Relaxed structures: GeSi5N8

In GeSi5N8, every Si atom was replaced by Sn or Hf. Each began in the structure of GeSi5N8, and the atoms and the lattice relaxed within its symmetry.

GeSn5N8 (R-3m), relaxed in PBEsol (VASP):
{"group": "R-3m", "cell": {"a": 6.319, "c": 15.407}, "sites": [["Ge", "3b", 0, 0, 0.5], ["N", "6c", 0, 0, 0.2599], ["N", "18h", 0.0334, 0.5167, 0.2483], ["Sn", "6c", 0, 0, 0.1267], ["Sn", "9e", 0, 0.5, 0]]}

GeHf5N8 (R-3m), unstable to distortion according to a learned potential, relaxed in PBEsol (VASP):
{"group": "R-3m", "cell": {"a": 6.357, "c": 15.061}, "sites": [["Ge", "3b", 0, 0, 0.5], ["Hf", "6c", 0, 0, 0.1247], ["Hf", "9e", 0, 0.5, 0], ["N", "6c", 0, 0, 0.2575], ["N", "18h", 0.0277, 0.5138, 0.2493]]}
